Relaxed structures: IrNiSi2

Biaxial strain was applied to IrNiSi2 in the (001) plane. Positive strain is tensile. Indices refer to the conventional cell of the ordered crystal (Pmn21). The atoms and the rest of the lattice relaxed, so that the only stress is the imposed one.

IrNiSi2 (Pmn21), -3% biaxial strain in the (001) plane, relaxed in PBE (GPAW):
{"group": "Pmn2_1", "cell": {"a": 3.372, "b": 5.108, "c": 6.1}, "sites": [["Ir", "2a", 0, 0.7556, 0.8019], ["Ni", "2a", 0, 0.2541, 0.6988], ["Si", "2a", 0, 0.4349, 0.0762], ["Si", "2a", 0, 0.9277, 0.4231]]}

IrNiSi2 (Pmn21), -3% biaxial strain in the (001) plane, relaxed in PBEsol (VASP):
{"group": "Pmn2_1", "cell": {"a": 3.346, "b": 5.057, "c": 6.028}, "sites": [["Ir", "2a", 0, 0.757, 0.8029], ["Ni", "2a", 0, 0.2551, 0.6979], ["Si", "2a", 0, 0.4351, 0.0773], ["Si", "2a", 0, 0.9261, 0.422]]}

IrNiSi2 (Pmn21), -1.5% biaxial strain in the (001) plane, relaxed in PBE (GPAW):
{"group": "Pmn2_1", "cell": {"a": 3.424, "b": 5.187, "c": 6.01}, "sites": [["Ir", "2a", 0, 0.7556, 0.8033], ["Ni", "2a", 0, 0.254, 0.6983], ["Si", "2a", 0, 0.4329, 0.0782], ["Si", "2a", 0, 0.9289, 0.4203]]}

IrNiSi2 (Pmn21), -1.5% biaxial strain in the (001) plane, relaxed in PBEsol (VASP):
{"group": "Pmn2_1", "cell": {"a": 3.398, "b": 5.135, "c": 5.936}, "sites": [["Ir", "2a", 0, 0.757, 0.8044], ["Ni", "2a", 0, 0.2552, 0.6973], ["Si", "2a", 0, 0.433, 0.0792], ["Si", "2a", 0, 0.9274, 0.4191]]}

IrNiSi2 (Pmn21), +1.5% biaxial strain in the (001) plane, relaxed in PBE (GPAW):
{"group": "Pmn2_1", "cell": {"a": 3.528, "b": 5.345, "c": 5.843}, "sites": [["Ir", "2a", 0, 0.7546, 0.8057], ["Ni", "2a", 0, 0.2527, 0.6974], ["Si", "2a", 0, 0.4296, 0.0821], ["Si", "2a", 0, 0.9314, 0.4148]]}

IrNiSi2 (Pmn21), +1.5% biaxial strain in the (001) plane, relaxed in PBEsol (VASP):
{"group": "Pmn2_1", "cell": {"a": 3.502, "b": 5.292, "c": 5.765}, "sites": [["Ir", "2a", 0, 0.7564, 0.807], ["Ni", "2a", 0, 0.2541, 0.6966], ["Si", "2a", 0, 0.4297, 0.0833], ["Si", "2a", 0, 0.9301, 0.4132]]}

IrNiSi2 (Pmn21), +3% biaxial strain in the (001) plane, relaxed in PBE (GPAW):
{"group": "Pmn2_1", "cell": {"a": 3.581, "b": 5.424, "c": 5.762}, "sites": [["Ir", "2a", 0, 0.7538, 0.8068], ["Ni", "2a", 0, 0.2515, 0.6971], ["Si", "2a", 0, 0.4282, 0.0842], ["Si", "2a", 0, 0.9327, 0.4119]]}

IrNiSi2 (Pmn21), +3% biaxial strain in the (001) plane, relaxed in PBEsol (VASP):
{"group": "Pmn2_1", "cell": {"a": 3.553, "b": 5.37, "c": 5.683}, "sites": [["Ir", "2a", 0, 0.7557, 0.8082], ["Ni", "2a", 0, 0.253, 0.6962], ["Si", "2a", 0, 0.4284, 0.0855], ["Si", "2a", 0, 0.9312, 0.4101]]}

IrNiSi2 (Pmn21), +3% biaxial strain in the (001) plane, other dimensions held, relaxed in PBE (GPAW):
{"group": "Pmn2_1", "cell": {"a": 3.581, "b": 5.424, "c": 5.924}, "sites": [["Ir", "2a", 0, 0.7516, 0.803], ["Ni", "2a", 0, 0.2499, 0.6991], ["Si", "2a", 0, 0.4309, 0.082], ["Si", "2a", 0, 0.9359, 0.4159]]}

IrNiSi2 (Pmn21), +3% biaxial strain in the (001) plane, other dimensions held, relaxed in PBEsol (VASP):
{"group": "Pmn2_1", "cell": {"a": 3.553, "b": 5.37, "c": 5.849}, "sites": [["Ir", "2a", 0, 0.7535, 0.8043], ["Ni", "2a", 0, 0.2515, 0.6982], ["Si", "2a", 0, 0.4312, 0.0831], ["Si", "2a", 0, 0.9346, 0.4144]]}
